Relaxed structures: Ca4Ag3Bi

One point defect at a time was put into Ca4Ag3Bi: Bi-on-Ca antisite (next to 5 Ag, 3 Bi and 6 Ca); Ca vacancy (next to 7 Ag, 1 Bi and 6 Ca). The perfect cell has 32 atoms. Its lattice was held, and the atoms relaxed.

Ca4Ag3Bi (R-3m), relaxed in PBEsol (VASP):
{"group": "R-3m", "cell": {"a": 5.188, "c": 26.344}, "sites": [["Ag", "3a", 0, 0, 0], ["Ag", "6c", 0, 0, 0.2564], ["Bi", "3b", 0, 0, 0.5], ["Ca", "6c", 0, 0, 0.1212], ["Ca", "6c", 0, 0, 0.3732]]}

A neutral Bi-on-Ca antisite (next to 5 Ag, 3 Bi and 6 Ca) in Ca4Ag3Bi (R-3m), 32-atom cell, relaxed in PBEsol (VASP):
{"group": "R3m", "cell": {"a": 10.376, "c": 26.344}, "sites": [["Ag", "3a", 0, 0, 0.2443], ["Ag", "3a", 0, 0, 0.7372], ["Ag", "3a", 0, 0, 0.9975], ["Ag", "9b", 0.1693, 0.3385, 0.591], ["Ag", "9b", 0.1705, 0.3411, 0.3367], ["Ag", "9b", 0.1713, 0.3427, 0.0772], ["Bi", "3a", 0, 0, 0.4935], ["Bi", "3a", 0, 0, 0.8873], ["Bi", "9b", 0.1782, 0.3565, 0.8333], ["Ca", "3a", 0, 0, 0.113], ["Ca", "3a", 0, 0, 0.3698], ["Ca", "3a", 0, 0, 0.6243], ["Ca", "9b", 0.1667, 0.3334, 0.9583], ["Ca", "9b", 0.1676, 0.3352, 0.7068], ["Ca", "9b", 0.1708, 0.3417, 0.2132], ["Ca", "9b", 0.1775, 0.3549, 0.4612]]}

A neutral Ca vacancy (next to 7 Ag, 1 Bi and 6 Ca) in Ca4Ag3Bi (R-3m), 32-atom cell, relaxed in PBEsol (VASP):
{"group": "R3m", "cell": {"a": 10.376, "c": 26.344}, "sites": [["Ag", "3a", 0, 0, 0.2605], ["Ag", "3a", 0, 0, 0.5048], ["Ag", "3a", 0, 0, 0.7674], ["Ag", "9b", 0.0092, 0.5046, 0.239], ["Ag", "9b", 0.0349, 0.5174, 0.5017], ["Ag", "9b", 0.1692, 0.3384, 0.082], ["Bi", "3a", 0, 0, 0.0092], ["Bi", "9b", 0.1672, 0.3345, 0.3307], ["Ca", "3a", 0, 0, 0.3795], ["Ca", "3a", 0, 0, 0.6189], ["Ca", "3a", 0, 0, 0.8807], ["Ca", "9b", 0.0008, 0.5004, 0.3827], ["Ca", "9b", 0.0076, 0.5038, 0.6227], ["Ca", "9b", 0.0087, 0.5043, 0.1254], ["Ca", "9b", 0.0321, 0.5161, 0.8666]]}
